Computed properties of Ga7P4As3 (R3)

The starting structure is that of GaP (F-43m), with 3/7 of the P replaced by As in one ordered arrangement.

Method
We optimised the atoms and lattice with plane-wave PBEsol in our DFT code, keeping the symmetry. We then ran the hybrid HSE06@PBE (GPAW) on the result. For comparison we relaxed it with the machine-learned potential PET-MAD-S 1.6.

Computing times, on virtual CPUs of a shared Intel Xeon (Granite Rapids) server
Method | k-points | One run
PBEsol (our DFT code) | 4×4×4 | not given
r2SCAN (GPAW) | 4×4×4 | 2.1 min on 2 CPUs
HSE06@PBE (GPAW) | 2×2×2 | 52 s on 2 CPUs
PET-MAD-S 1.6 | n/a | under 1 s on 1 CPU
One run is the wall time to compute the 14-atom cell from scratch, at fixed geometry with those k-points, plus any analysis of its bands, orbitals and charges, which differs between methods.

The formation energy's elemental references include orthorhombic P.

Structure
The crystal is trigonal (R3). Its primitive cell in POSCAR format:
Ga7P4As3
1.0
-5.1729 -2.9866 3.1929
5.1729 -2.9866 3.1929
0 5.9731 3.1929
P Ga As
4 7 3
Direct
0.673 0.673 0.673
0.5372 0.1099 0.3941
0.1099 0.3941 0.5372
0.3941 0.5372 0.1099
0.5739 0.9932 0.7046
0.8574 0.1497 0.2951
0.1497 0.2951 0.8574
0.4261 0.4261 0.4261
0.7046 0.5739 0.9932
0.9932 0.7046 0.5739
0.2951 0.8574 0.1497
0.9632 0.8214 0.2511
0.2511 0.9632 0.8214
0.8214 0.2511 0.9632

Stability
At 0 K, PBEsol finds no imaginary vibration at the zone centre.

Properties
Method | Band gap (eV) | Formation energy (eV/atom) | Volume per atom (Å³) | Bulk modulus (GPa)
PBEsol | 1.20 | −0.366 | 21.14 | 78
HSE06@PBE | 2.11 | n/a | n/a | n/a
PET-MAD-S 1.6 | n/a | −0.481 | 21.29 | 71

In PBEsol the gap is direct; the valence edge is mainly P p and As p; the conduction edge is mainly Ga s and P s. The tight-binding model GFN1-xTB disagrees on the volume per atom, giving 23.08 Å³.